Relaxed structures from a DFT study of interstitial Fe in GeSi (F-43m)

They can include metastable forms and reference structures, such as a clean host or a free molecule. Learned potentials proposed many of the starting structures, and made any amorphous part.

A periodic cell (FeGe27Si27, charge +2, atomic moments summing to 3.5 μB), relaxed in r2SCAN:
55
Lattice="-8.3202 0 8.3202 0 8.3202 8.3202 -8.3202 8.3202 0" pbc="T T T"
Ge -0.049 0.053 0.038
Ge -2.762 2.775 0.019
Ge -5.554 5.553 0.051
Ge -2.743 0.052 2.73
Ge -0.041 2.758 2.735
Ge -5.542 2.776 2.78
Ge -8.315 5.542 2.782
Ge -2.782 5.543 2.786
Ge -5.553 8.305 2.785
Si -4.163 4.158 4.167
Si -6.93 6.919 4.167
Si -9.698 9.703 4.188
Ge -5.547 0.049 5.55
Ge -2.775 2.776 5.544
Ge -5.549 5.536 5.55
Ge -11.047 5.551 5.544
Ge -8.313 8.303 5.545
Ge -5.551 11.021 5.547
Ge -8.317 2.775 5.555
Ge -0.031 5.553 5.552
Ge -2.78 8.305 5.557
Si -6.933 4.158 6.936
Si -4.164 6.918 6.932
Si -9.706 12.459 6.949
Si -9.701 6.951 6.954
Si -12.461 9.711 6.955
Si -6.951 9.685 6.952
Ge -5.552 2.776 8.319
Ge -8.316 5.543 8.318
Ge -2.778 5.544 8.318
Ge -11.086 8.324 8.335
Ge -5.541 8.304 8.316
Ge -8.318 11.083 8.327
Si -9.717 4.186 9.703
Si -12.465 6.95 9.719
Si -6.951 6.95 9.706
Si -15.229 9.704 9.719
Si -9.708 9.716 9.711
Si -4.185 9.714 9.694
Si -12.468 12.46 9.71
Si -6.945 12.462 9.717
Si -9.708 15.22 9.712
Ge -5.545 5.554 11.065
Ge -8.329 8.327 11.089
Ge -11.091 11.085 11.099
Si -9.711 6.95 12.469
Si -12.464 9.686 12.467
Si -6.95 9.713 12.466
Si -15.259 12.42 12.478
Si -9.7 12.462 12.472
Si -12.431 15.28 12.461
Fe -13.891 13.908 13.86
Si -9.724 9.715 15.234
Si -12.494 12.466 15.242
Si -15.279 15.284 15.306

A periodic cell (FeGe27Si27, charge +2, atomic moments summing to 2.2 μB), relaxed in r2SCAN:
55
Lattice="-8.3202 0 8.3202 0 8.3202 8.3202 -8.3202 8.3202 0" pbc="T T T"
Ge -2.79 2.789 0.012
Ge -0.052 0.074 0.053
Ge -5.587 5.547 0.058
Ge -2.748 0.071 2.748
Ge -0.01 2.792 2.79
Ge -2.791 5.531 2.793
Ge -5.565 8.299 2.792
Si -4.176 4.139 4.177
Si -6.945 6.907 4.178
Si -9.698 9.71 4.194
Ge -11.057 5.545 5.534
Ge -5.56 5.53 5.561
Ge -0.055 5.545 5.587
Ge -8.33 8.302 5.557
Ge -2.791 8.297 5.566
Ge -5.557 11.025 5.56
Ge -11.113 11.084 5.562
Si -6.942 4.138 6.944
Si -4.176 6.905 6.947
Si -9.711 6.922 6.957
Si -12.485 9.674 6.954
Si -6.957 9.675 6.959
Si -9.727 12.443 6.967
Ge -8.328 5.53 8.328
Ge -11.102 8.302 8.338
Ge -5.555 8.302 8.33
Ge -13.88 11.081 8.327
Ge -8.337 11.068 8.338
Ge -11.105 13.86 8.336
Si -9.72 4.156 9.721
Si -12.483 6.922 9.728
Si -6.956 6.921 9.712
Si -15.246 9.709 9.745
Si -9.72 9.682 9.72
Si -4.193 9.71 9.7
Si -12.473 12.438 9.71
Si -6.966 12.444 9.728
Si -9.717 15.229 9.721
Ge -5.528 5.547 11.059
Ge -8.337 8.302 11.102
Ge -11.102 11.066 11.104
Ge -5.563 11.085 11.114
Ge -8.334 13.86 11.109
Si -12.423 15.239 12.428
Si -9.725 6.921 12.484
Si -12.479 9.671 12.481
Si -6.955 9.675 12.485
Si -9.709 12.439 12.475
Si -15.241 12.47 12.514
Ge -8.326 11.081 13.882
Fe -13.875 13.932 13.89
Ge -13.881 16.628 13.882
Si -9.743 9.708 15.247
Si -12.513 12.472 15.243
Si -15.335 15.244 15.335

A periodic cell (FeGe27Si27, charge +4), relaxed in r2SCAN:
55
Lattice="-8.3202 0 8.3202 0 8.3202 8.3202 -8.3202 8.3202 0" pbc="T T T"
Ge -0.053 0.064 0.044
Ge -2.78 2.785 0.025
Ge -5.583 5.575 0.036
Ge -2.744 0.066 2.748
Ge -5.555 2.76 2.8
Ge -0.019 2.78 2.773
Ge -2.794 5.538 2.796
Ge -8.329 5.554 2.788
Ge -5.567 8.311 2.793
Si -4.177 4.132 4.178
Si -6.939 6.91 4.181
Si -9.697 9.701 4.192
Ge -11.083 5.569 5.541
Ge -8.323 2.764 5.566
Ge -2.798 2.761 5.553
Ge -5.559 5.542 5.559
Ge -0.033 5.556 5.575
Ge -8.326 8.313 5.552
Ge -2.79 8.309 5.572
Ge -5.558 11.051 5.557
Si -6.943 4.135 6.94
Si -4.18 6.909 6.941
Si -9.711 6.934 6.969
Si -12.478 9.657 6.964
Si -6.963 9.683 6.968
Si -9.718 12.422 6.974
Ge -5.567 2.765 8.32
Ge -8.325 5.538 8.326
Ge -2.792 5.551 8.332
Ge -11.091 8.317 8.348
Ge -5.551 8.311 8.328
Ge -8.339 11.066 8.346
Si -9.718 4.168 9.723
Si -12.469 6.935 9.728
Si -6.966 6.934 9.715
Si -15.246 9.695 9.736
Si -9.72 9.686 9.721
Si -4.192 9.699 9.703
Si -12.474 12.424 9.729
Si -6.963 12.425 9.717
Si -9.719 15.215 9.718
Ge -5.539 5.574 11.092
Ge -8.349 8.315 11.093
Ge -11.097 11.066 11.1
Si -12.433 15.249 12.442
Si -9.725 6.932 12.477
Si -12.47 9.679 12.476
Si -6.964 9.659 12.48
Si -15.262 12.447 12.504
Si -9.721 12.427 12.471
Fe -13.879 13.85 13.889
Ge -13.881 16.61 13.875
Si -9.74 9.703 15.248
Si -12.499 12.451 15.259
Si -15.322 15.243 15.319

A periodic cell (FeGe27Si27, charge +4, atomic moments summing to 3.5 μB), relaxed in r2SCAN:
55
Lattice="-8.3202 0 8.3202 0 8.3202 8.3202 -8.3202 8.3202 0" pbc="T T T"
Ge -2.767 2.769 0.037
Ge -0.063 0.062 0.056
Ge -5.571 5.548 0.063
Ge -2.743 0.061 2.734
Ge -0.049 2.757 2.748
Ge -5.559 2.776 2.799
Ge -8.33 5.548 2.791
Ge -2.795 5.542 2.798
Ge -5.564 8.311 2.794
Si -4.177 4.136 4.182
Si -6.945 6.9 4.176
Si -9.71 9.694 4.202
Ge -11.05 5.548 5.549
Ge -5.56 0.009 5.56
Ge -8.32 2.773 5.562
Ge -2.796 2.774 5.562
Ge -0.056 5.547 5.571
Ge -5.559 5.551 5.563
Ge -8.328 8.311 5.558
Ge -2.789 8.311 5.568
Ge -5.559 11.027 5.56
Si -6.937 4.133 6.943
Si -4.173 6.903 6.948
Si -9.71 6.924 6.963
Si -12.477 9.678 6.961
Si -6.963 9.665 6.964
Si -9.727 12.439 6.969
Ge -5.555 2.773 8.325
Ge -8.322 5.542 8.324
Ge -2.789 5.549 8.332
Ge -11.103 8.317 8.341
Ge -5.555 8.311 8.331
Ge -8.337 11.082 8.341
Si -9.723 4.168 9.716
Si -12.48 6.922 9.731
Si -6.961 6.925 9.715
Si -15.236 9.693 9.729
Si -9.721 9.677 9.72
Si -4.2 9.7 9.708
Si -12.47 12.439 9.714
Si -6.966 12.438 9.732
Si -9.717 15.214 9.72
Ge -5.548 5.551 11.063
Ge -8.339 8.322 11.104
Ge -11.1 11.081 11.105
Si -12.421 15.254 12.447
Si -9.726 6.924 12.482
Si -12.474 9.663 12.478
Si -6.959 9.68 12.48
Si -15.271 12.415 12.489
Si -9.706 12.435 12.475
Fe -13.895 13.904 13.863
Si -9.733 9.701 15.242
Si -12.494 12.442 15.26
Si -15.318 15.255 15.333

A periodic cell (FeGe27Si27, atomic moments summing to 2.1 μB), relaxed in r2SCAN:
55
Lattice="-8.3202 0 8.3202 0 8.3202 8.3202 -8.3202 8.3202 0" pbc="T T T"
Ge -0.011 0.011 0.008
Ge -5.555 5.538 0.022
Ge -2.772 0.011 2.768
Ge -2.774 5.546 2.777
Ge -5.549 8.316 2.777
Ge -8.324 11.089 2.775
Si -4.161 4.163 4.164
Si -6.936 6.935 4.163
Si -9.709 9.714 4.172
Ge -5.547 5.546 5.549
Ge -2.775 8.315 5.548
Ge -5.549 11.064 5.549
Ge -5.546 0.025 5.554
Ge -8.322 8.316 5.55
Ge -11.093 11.096 5.556
Ge -8.33 13.855 5.556
Si -6.933 4.164 6.935
Si -9.712 6.938 6.937
Si -4.16 6.935 6.938
Si -12.471 9.711 6.947
Si -6.941 9.708 6.942
Si -9.699 12.478 6.947
Ge -8.322 5.545 8.322
Ge -11.093 8.314 8.324
Ge -5.55 8.316 8.322
Ge -13.864 11.095 8.324
Ge -8.325 11.08 8.328
Ge -2.779 11.093 8.317
Ge -11.093 13.861 8.323
Si -9.71 4.164 9.708
Si -12.48 6.94 9.709
Si -6.935 6.937 9.712
Si -15.247 9.713 9.71
Si -9.707 9.701 9.711
Si -4.171 9.716 9.706
Si -12.468 12.475 9.714
Si -6.947 12.478 9.707
Si -9.71 15.251 9.71
Ge -8.319 8.313 11.098
Ge -11.091 11.079 11.094
Ge -5.553 11.095 11.096
Ge -13.859 13.854 11.081
Ge -8.325 13.862 11.097
Si -9.703 6.937 12.483
Si -12.476 9.706 12.478
Si -6.941 9.71 12.476
Si -15.251 12.476 12.482
Si -9.716 12.478 12.474
Si -12.477 15.274 12.478
Ge -8.322 11.096 13.864
Fe -13.868 13.835 13.873
Ge -11.084 13.857 13.865
Si -9.71 9.716 15.246
Si -12.492 12.482 15.252
Si -15.26 15.274 15.265

A periodic cell (FeGe27Si27, charge -2), relaxed in r2SCAN:
55
Lattice="-8.3202 0 8.3202 0 8.3202 8.3202 -8.3202 8.3202 0" pbc="T T T"
Ge -2.717 0.067 2.719
Ge -8.21 5.624 2.713
Ge -5.529 2.783 2.751
Si -9.661 9.74 4.148
Si -4.146 4.179 4.152
Si -6.891 7.003 4.157
Ge -8.293 2.794 5.516
Ge -5.532 5.575 5.54
Ge -11.067 11.104 5.538
Ge -8.411 8.235 5.561
Ge -5.844 10.779 5.815
Si -6.915 4.178 6.928
Si -9.806 6.835 6.918
Si -4.148 7.004 6.895
Si -12.461 9.711 6.92
Si -9.66 12.504 6.904
Si -7.17 9.527 7.16
Ge -2.71 5.624 8.226
Ge -8.266 0.053 8.269
Ge -8.325 5.537 8.332
Ge -11.113 8.296 8.337
Ge -13.824 11.116 8.31
Ge -5.558 8.252 8.396
Ge -8.443 11.099 8.446
Si -12.393 12.562 9.593
Si -9.704 4.131 9.705
Si -12.519 6.924 9.701
Si -15.216 9.742 9.711
Si -4.142 9.742 9.66
Si -6.898 12.499 9.662
Si -9.649 15.313 9.657
Si -6.909 6.849 9.797
Si -9.825 9.718 9.832
Ge -11.076 5.557 11.076
Ge -8.327 8.298 11.114
Ge -13.806 8.395 11.126
Ge -16.569 11.14 11.127
Ge -11.124 11.26 11.147
Ge -13.716 13.801 11.118
Si -9.567 12.565 12.4
Si -12.408 15.316 12.414
Si -9.701 6.929 12.515
Si -6.91 9.709 12.466
Si -12.611 9.867 12.606
Si -15.1 12.396 12.568
Fe -12.842 12.119 12.837
Ge -11.113 13.787 13.715
Ge -11.122 8.4 13.801
Ge -16.565 13.826 13.823
Ge -13.826 16.631 13.833
Si -12.592 12.374 15.09
Si -9.705 9.744 15.216
Si -15.222 15.257 15.223
Ge -11.125 11.146 16.562
Ge -13.823 13.819 16.559

A periodic cell (FeGe27Si27, charge -2, atomic moments summing to 2 μB), relaxed in r2SCAN:
55
Lattice="-8.3202 0 8.3202 0 8.3202 8.3202 -8.3202 8.3202 0" pbc="T T T"
Ge -8.245 5.59 2.738
Ge -8.288 11.104 2.818
Si -4.146 4.177 4.15
Si -6.894 7.004 4.152
Si -9.698 9.691 4.153
Ge -5.53 5.575 5.535
Ge -11.076 11.087 5.537
Ge -8.389 8.238 5.563
Ge -5.758 10.827 5.756
Si -6.907 4.161 6.916
Si -9.755 6.847 6.943
Si -4.147 7.004 6.897
Si -12.465 9.693 6.918
Si -9.683 12.511 6.904
Si -7.097 9.553 7.095
Ge -8.301 0.055 8.3
Ge -8.328 5.485 8.334
Ge -13.851 5.581 8.322
Ge -2.74 5.588 8.253
Ge -11.086 8.29 8.313
Ge -13.831 11.088 8.305
Ge -8.327 11.115 8.331
Ge -5.558 8.241 8.384
Si -9.634 9.683 9.641
Si -12.387 12.497 9.618
Si -9.726 4.124 9.724
Si -12.496 6.994 9.74
Si -15.229 9.74 9.72
Si -4.151 9.694 9.696
Si -6.897 12.509 9.684
Si -9.667 15.278 9.669
Si -6.933 6.846 9.759
Ge -10.973 11.08 10.988
Ge -11.085 5.575 11.086
Ge -8.306 8.287 11.091
Ge -5.532 11.087 11.08
Ge -13.792 13.764 11.059
Ge -11.083 16.607 11.081
Ge -13.797 8.445 11.158
Si -9.606 12.504 12.393
Si -9.738 6.995 12.496
Si -6.915 9.694 12.47
Si -12.477 10.026 12.473
Si -12.466 15.221 12.474
Si -15.231 12.435 12.623
Fe -12.855 12.43 12.86
Ge -11.157 8.444 13.792
Ge -8.298 11.091 13.838
Ge -11.047 13.766 13.798
Ge -13.841 16.613 13.844
Ge -8.324 5.578 13.851
Si -9.719 9.739 15.226
Si -12.631 12.436 15.223
Si -15.254 15.276 15.252
Ge -11.139 11.105 16.601

A periodic cell (FeGe27Si27, charge -2, atomic moments summing to 2.6 μB), relaxed in r2SCAN:
55
Lattice="-8.3202 0 8.3202 0 8.3202 8.3202 -8.3202 8.3202 0" pbc="T T T"
Ge -8.228 5.581 2.725
Ge -8.308 11.093 2.8
Si -4.146 4.173 4.148
Si -6.889 6.99 4.148
Si -9.712 9.677 4.144
Ge -8.285 2.768 5.525
Ge -5.535 5.565 5.535
Ge -8.383 8.245 5.546
Ge -11.082 11.071 5.525
Ge -5.78 10.89 5.79
Si -6.906 4.169 6.914
Si -9.747 6.883 6.947
Si -4.149 6.989 6.892
Si -12.474 9.688 6.908
Si -9.682 12.5 6.875
Si -7.112 9.52 7.106
Ge -2.725 5.581 8.232
Ge -8.305 0.039 8.306
Ge -8.321 5.508 8.326
Ge -13.83 5.588 8.32
Ge -11.084 8.318 8.316
Ge -13.84 11.087 8.295
Ge -8.332 11.124 8.33
Ge -2.801 11.091 8.305
Ge -5.548 8.243 8.385
Si -12.399 12.5 9.604
Si -9.722 4.14 9.717
Si -12.484 6.994 9.74
Si -15.233 9.744 9.71
Si -9.659 9.699 9.664
Si -4.146 9.678 9.706
Si -6.871 12.5 9.676
Si -9.676 15.261 9.675
Si -6.94 6.875 9.757
Ge -11.011 11.124 11.022
Ge -13.809 13.768 11.036
Ge -11.082 5.569 11.085
Ge -8.308 8.315 11.091
Ge -13.805 8.437 11.149
Ge -5.528 11.074 11.085
Ge -11.084 16.579 11.081
Si -9.6 12.503 12.407
Si -9.737 6.993 12.487
Si -6.902 9.69 12.478
Si -12.492 9.998 12.491
Si -12.473 15.189 12.481
Si -15.243 12.434 12.572
Fe -12.904 12.456 12.903
Ge -8.318 5.585 13.835
Ge -11.149 8.436 13.804
Ge -11.023 13.774 13.817
Ge -13.845 16.598 13.85
Si -9.712 9.742 15.234
Si -12.564 12.444 15.237
Si -15.245 15.272 15.249

A periodic cell (FeGe27Si27, charge -1, atomic moments summing to 1.7 μB), relaxed in r2SCAN:
55
Lattice="-8.3202 0 8.3202 0 8.3202 8.3202 -8.3202 8.3202 0" pbc="T T T"
Ge -2.773 2.773 0.004
Ge -5.555 5.539 0.025
Ge -0.008 2.771 2.769
Ge -5.551 8.312 2.772
Si -4.161 4.163 4.163
Si -6.938 6.93 4.159
Si -9.705 9.71 4.155
Ge -11.085 5.543 5.543
Ge -5.55 5.538 5.55
Ge -8.325 8.313 5.545
Ge -11.081 11.09 5.543
Ge -5.545 0.025 5.553
Ge -2.77 8.309 5.551
Ge -5.547 11.052 5.551
Ge -8.328 13.859 5.559
Si -6.937 4.161 6.937
Si -9.716 6.945 6.936
Si -4.158 6.928 6.94
Si -12.485 9.735 6.933
Si -6.938 9.697 6.94
Si -9.7 12.481 6.939
Ge -8.324 5.553 8.321
Ge -11.103 8.33 8.315
Ge -5.545 8.312 8.326
Ge -13.876 11.087 8.336
Ge -8.32 11.086 8.325
Ge -11.086 13.856 8.328
Ge -8.334 16.627 8.328
Si -9.709 4.177 9.707
Si -12.48 6.943 9.706
Si -6.937 6.944 9.713
Si -15.262 9.707 9.711
Si -9.706 9.709 9.711
Si -4.157 9.709 9.708
Si -12.478 12.48 9.713
Si -6.938 12.481 9.71
Si -9.707 15.264 9.709
Ge -5.543 5.539 11.078
Ge -11.092 5.551 11.096
Ge -8.311 8.328 11.108
Ge -11.096 11.084 11.097
Ge -5.542 11.088 11.088
Ge -8.331 13.856 11.093
Ge -11.085 16.626 11.087
Si -9.698 6.94 12.484
Si -12.479 9.695 12.481
Si -6.929 9.733 12.49
Si -15.249 12.474 12.482
Si -9.717 12.482 12.482
Si -12.502 15.285 12.492
Ge -8.336 11.088 13.876
Fe -13.866 13.809 13.873
Si -15.234 15.285 15.249
Si -9.715 9.711 15.261
Si -12.49 12.481 15.255

A periodic cell (FeGe27Si27, charge -1, atomic moments summing to 2.4 μB), relaxed in r2SCAN:
55
Lattice="-8.3202 0 8.3202 0 8.3202 8.3202 -8.3202 8.3202 0" pbc="T T T"
Ge -2.764 0.001 2.766
Ge -5.548 8.317 2.773
Ge -8.322 11.092 2.778
Si -4.162 4.159 4.162
Si -6.933 6.938 4.163
Si -9.707 9.715 4.164
Ge -5.548 5.538 5.549
Ge -2.771 8.316 5.548
Ge -5.548 11.059 5.549
Ge -5.546 0.012 5.552
Ge -8.325 8.318 5.551
Ge -11.089 11.09 5.553
Ge -8.33 13.852 5.564
Si -6.935 4.161 6.937
Si -9.714 6.941 6.931
Si -4.163 6.937 6.937
Si -12.482 9.716 6.938
Si -6.937 9.708 6.939
Si -9.706 12.484 6.945
Ge -8.325 5.551 8.324
Ge -11.097 8.32 8.32
Ge -5.551 8.316 8.327
Ge -0.014 8.321 8.331
Ge -13.868 11.088 8.327
Ge -8.324 11.084 8.327
Ge -2.781 11.096 8.316
Ge -11.092 13.862 8.326
Ge -5.56 13.854 8.341
Si -9.71 4.172 9.709
Si -12.485 6.941 9.705
Si -6.93 6.937 9.716
Si -15.255 9.713 9.71
Si -9.706 9.707 9.712
Si -4.165 9.714 9.707
Si -12.473 12.48 9.711
Si -6.942 12.482 9.711
Si -9.708 15.265 9.71
Ge -11.092 5.551 11.096
Ge -8.316 8.317 11.102
Ge -11.09 11.084 11.095
Ge -5.551 11.086 11.092
Ge -13.856 13.849 11.083
Ge -8.324 13.863 11.095
Si -9.7 6.939 12.49
Si -12.48 9.707 12.48
Si -6.933 9.715 12.485
Si -15.25 12.48 12.486
Si -9.71 12.485 12.476
Si -12.487 15.269 12.483
Ge -8.327 11.09 13.867
Fe -13.866 13.817 13.873
Ge -11.083 13.856 13.857
Si -9.711 9.717 15.253
Si -12.492 12.485 15.25
Si -15.25 15.27 15.256

A periodic cell (FeGe27Si27, charge -1, atomic moments summing to 3.5 μB), relaxed in r2SCAN:
55
Lattice="-8.3202 0 8.3202 0 8.3202 8.3202 -8.3202 8.3202 0" pbc="T T T"
Ge -0.039 0.059 0.042
Ge -5.574 5.547 0.054
Ge -2.732 0.06 2.74
Ge -2.782 5.527 2.783
Ge -5.548 8.315 2.779
Si -4.16 4.153 4.165
Si -6.935 6.937 4.164
Si -9.687 9.725 4.171
Ge -11.043 5.549 5.525
Ge -8.317 8.312 5.55
Ge -5.55 11.049 5.549
Ge -5.549 5.534 5.552
Ge -0.053 5.545 5.576
Ge -2.78 8.314 5.551
Ge -11.104 11.071 5.55
Si -6.936 4.151 6.937
Si -9.688 6.937 6.94
Si -4.159 6.937 6.936
Si -12.477 9.691 6.939
Si -6.948 9.704 6.946
Si -9.735 12.463 6.952
Ge -8.314 5.526 8.319
Ge -11.095 8.289 8.324
Ge -5.546 8.316 8.32
Ge -13.867 11.072 8.316
Ge -8.331 11.075 8.326
Ge -11.093 13.862 8.326
Si -9.709 4.169 9.71
Si -12.478 6.937 9.726
Si -6.939 6.938 9.692
Si -15.25 9.727 9.731
Si -9.709 9.691 9.709
Si -4.167 9.727 9.69
Si -12.462 12.462 9.69
Si -6.956 12.462 9.727
Si -9.707 15.265 9.711
Ge -5.523 5.546 11.048
Ge -8.324 8.29 11.095
Ge -16.63 11.111 11.112
Ge -11.088 11.075 11.092
Ge -5.547 11.075 11.103
Ge -8.322 13.863 11.094
Si -12.421 15.258 12.421
Si -9.729 6.936 12.481
Si -12.47 9.704 12.473
Si -6.939 9.692 12.479
Si -15.24 12.521 12.502
Si -9.686 12.465 12.466
Ge -8.314 11.072 13.869
Fe -13.864 13.941 13.872
Ge -13.868 16.609 13.869
Si -9.728 9.726 15.248
Si -12.5 12.521 15.236
Si -15.317 15.257 15.315
Ge -11.109 11.114 16.627

A periodic cell (FeGe27Si27, charge +1, atomic moments summing to 2.8 μB), relaxed in r2SCAN:
55
Lattice="-8.3202 0 8.3202 0 8.3202 8.3202 -8.3202 8.3202 0" pbc="T T T"
Ge -0.035 0.064 0.036
Ge -5.569 5.549 0.046
Ge -2.742 0.064 2.743
Ge -5.548 2.77 2.782
Ge -8.322 5.547 2.774
Ge -2.779 5.538 2.78
Ge -5.554 8.306 2.781
Si -4.164 4.16 4.166
Si -6.934 6.925 4.166
Si -9.69 9.725 4.182
Ge -2.781 2.77 5.549
Ge -11.052 5.548 5.533
Ge -5.548 5.539 5.549
Ge -8.319 8.308 5.545
Ge -5.548 11.034 5.55
Ge -8.317 2.77 5.55
Ge -0.042 5.547 5.57
Ge -2.779 8.305 5.555
Si -6.931 4.159 6.932
Si -9.7 6.941 6.947
Si -4.164 6.924 6.936
Si -12.474 9.698 6.944
Si -6.948 9.693 6.949
Si -9.715 12.461 6.954
Ge -11.093 2.783 8.326
Ge -5.548 2.77 8.318
Ge -8.317 5.537 8.317
Ge -11.093 8.311 8.326
Ge -5.545 8.307 8.319
Ge -8.327 11.076 8.329
Ge -11.093 13.866 8.323
Si -9.708 4.175 9.709
Si -12.472 6.941 9.718
Si -6.945 6.94 9.703
Si -15.235 9.723 9.728
Si -9.709 9.698 9.71
Si -4.181 9.723 9.693
Si -12.461 12.462 9.702
Si -6.953 12.463 9.718
Si -9.709 15.249 9.71
Ge -8.325 2.785 11.092
Ge -5.526 5.548 11.054
Ge -8.324 8.311 11.094
Ge -11.091 11.076 11.094
Si -12.422 15.262 12.426
Si -9.715 6.94 12.473
Si -12.469 9.691 12.471
Si -6.943 9.699 12.475
Si -15.243 12.48 12.494
Si -9.7 12.464 12.465
Fe -13.867 13.907 13.873
Ge -13.868 16.635 13.869
Si -9.726 9.723 15.237
Si -12.495 12.482 15.243
Si -15.314 15.263 15.315

A periodic cell (FeGe27Si27, charge +1, atomic moments summing to 3.9 μB), relaxed in r2SCAN:
55
Lattice="-8.3202 0 8.3202 0 8.3202 8.3202 -8.3202 8.3202 0" pbc="T T T"
Ge -0.057 0.049 0.05
Ge -5.564 5.55 0.051
Ge -2.724 0.047 2.723
Ge -5.539 2.766 2.777
Ge -0.026 2.765 2.751
Ge -8.318 5.543 2.779
Ge -2.779 5.543 2.78
Ge -5.553 8.308 2.782
Si -4.162 4.155 4.165
Si -6.931 6.923 4.167
Si -9.694 9.706 4.178
Ge -5.548 0.023 5.548
Ge -2.773 2.769 5.542
Ge -11.045 5.551 5.534
Ge -8.315 8.309 5.546
Ge -5.551 11.016 5.549
Ge -8.322 2.768 5.557
Ge -5.549 5.533 5.551
Ge -0.035 5.551 5.561
Ge -2.779 8.308 5.556
Si -6.934 4.154 6.936
Si -9.7 6.947 6.943
Si -4.165 6.923 6.935
Si -12.473 9.712 6.944
Si -9.715 12.465 6.949
Si -6.947 9.686 6.951
Ge -11.092 2.784 8.326
Ge -5.555 2.768 8.323
Ge -8.319 5.542 8.32
Ge -11.093 8.32 8.325
Ge -5.541 8.309 8.322
Ge -8.322 11.085 8.329
Ge -11.095 13.865 8.321
Si -9.714 4.181 9.705
Si -12.475 6.946 9.717
Si -6.943 6.945 9.705
Si -15.24 9.705 9.722
Si -9.71 9.709 9.711
Si -4.172 9.714 9.694
Si -12.47 12.466 9.703
Si -6.945 12.466 9.724
Si -9.705 15.237 9.711
Ge -5.538 5.551 11.064
Ge -8.323 8.322 11.095
Ge -11.091 11.088 11.098
Si -9.713 6.945 12.476
Si -12.469 9.687 12.471
Si -6.942 9.713 12.476
Si -15.249 12.442 12.49
Si -9.694 12.468 12.471
Si -12.44 15.28 12.46
Fe -13.88 13.913 13.86
Si -9.726 9.715 15.243
Si -12.501 12.477 15.236
Si -15.278 15.282 15.297

A periodic cell (FeGe27Si27, charge +3, atomic moments summing to 4.1 μB), relaxed in r2SCAN:
55
Lattice="-8.3202 0 8.3202 0 8.3202 8.3202 -8.3202 8.3202 0" pbc="T T T"
Ge -0.05 0.057 0.042
Ge -2.751 2.768 0.028
Ge -5.556 5.553 0.053
Ge -2.738 0.057 2.727
Ge -0.043 2.756 2.732
Ge -5.547 2.78 2.788
Ge -2.783 5.547 2.787
Ge -8.319 5.553 2.779
Ge -5.554 8.318 2.783
Si -4.166 4.154 4.17
Si -6.934 6.919 4.166
Si -9.703 9.71 4.189
Ge -5.548 0.014 5.549
Ge -11.04 5.55 5.544
Ge -8.318 8.32 5.545
Ge -8.308 2.78 5.552
Ge -2.785 2.778 5.55
Ge -5.548 5.554 5.55
Ge -0.044 5.55 5.554
Ge -2.777 8.32 5.556
Ge -5.548 11.036 5.55
Si -6.926 4.153 6.934
Si -4.162 6.921 6.934
Si -9.696 6.943 6.951
Si -12.466 9.699 6.952
Si -6.952 9.684 6.953
Si -9.714 12.456 6.957
Ge -5.547 2.777 8.317
Ge -8.312 5.547 8.315
Ge -2.777 5.553 8.319
Ge -11.091 8.322 8.328
Ge -5.541 8.32 8.319
Ge -8.326 11.087 8.331
Si -9.713 4.186 9.706
Si -12.468 6.942 9.722
Si -6.947 6.945 9.701
Si -15.229 9.708 9.716
Si -9.71 9.694 9.71
Si -4.187 9.717 9.7
Si -12.46 12.459 9.703
Si -6.955 12.456 9.721
Si -9.708 15.231 9.71
Ge -5.544 5.552 11.054
Ge -8.325 8.326 11.092
Ge -11.089 11.089 11.094
Si -12.416 15.27 12.442
Si -9.715 6.944 12.471
Si -12.464 9.683 12.467
Si -6.948 9.7 12.469
Si -15.266 12.428 12.475
Si -9.695 12.454 12.464
Fe -13.885 13.907 13.853
Si -9.718 9.718 15.232
Si -12.48 12.459 15.256
Si -15.301 15.273 15.318

A periodic cell (FeGe27Si27, charge +3, atomic moments summing to 2.9 μB), relaxed in r2SCAN:
55
Lattice="-8.3202 0 8.3202 0 8.3202 8.3202 -8.3202 8.3202 0" pbc="T T T"
Ge -0.053 0.07 0.041
Ge -5.561 5.557 0.054
Ge -2.736 0.069 2.724
Ge -0.034 2.774 2.74
Ge -5.543 2.781 2.784
Ge -8.315 5.548 2.782
Ge -2.783 5.55 2.787
Ge -5.553 8.309 2.786
Si -4.162 4.149 4.168
Si -6.931 6.912 4.168
Si -9.695 9.699 4.188
Ge -5.548 0.051 5.549
Ge -2.776 2.78 5.545
Ge -11.044 5.556 5.538
Ge -8.314 8.307 5.546
Ge -5.549 11.023 5.55
Ge -8.317 2.78 5.554
Ge -5.549 5.542 5.55
Ge -0.033 5.56 5.559
Ge -2.781 8.307 5.557
Si -6.932 4.148 6.934
Si -4.165 6.909 6.933
Si -9.702 6.941 6.953
Si -12.462 9.698 6.955
Si -6.95 9.677 6.953
Si -9.707 12.449 6.952
Ge -11.088 2.79 8.333
Ge -5.551 2.78 8.319
Ge -8.315 5.548 8.316
Ge -2.778 5.548 8.319
Ge -11.085 8.328 8.335
Ge -5.541 8.307 8.317
Ge -8.318 11.086 8.328
Si -9.718 4.18 9.703
Si -12.466 6.941 9.717
Si -6.951 6.941 9.708
Si -15.228 9.699 9.722
Si -9.709 9.71 9.71
Si -4.186 9.71 9.691
Si -12.468 12.451 9.71
Si -6.947 12.451 9.719
Si -9.706 15.213 9.71
Ge -5.538 5.563 11.064
Ge -8.331 8.332 11.087
Ge -11.093 11.088 11.1
Si -9.709 6.941 12.469
Si -12.465 9.678 12.468
Si -6.951 9.7 12.467
Si -15.251 12.42 12.488
Si -9.698 12.452 12.469
Si -12.419 15.274 12.453
Fe -13.891 13.949 13.849
Si -9.729 9.71 15.232
Si -12.502 12.467 15.235
Si -15.287 15.274 15.315
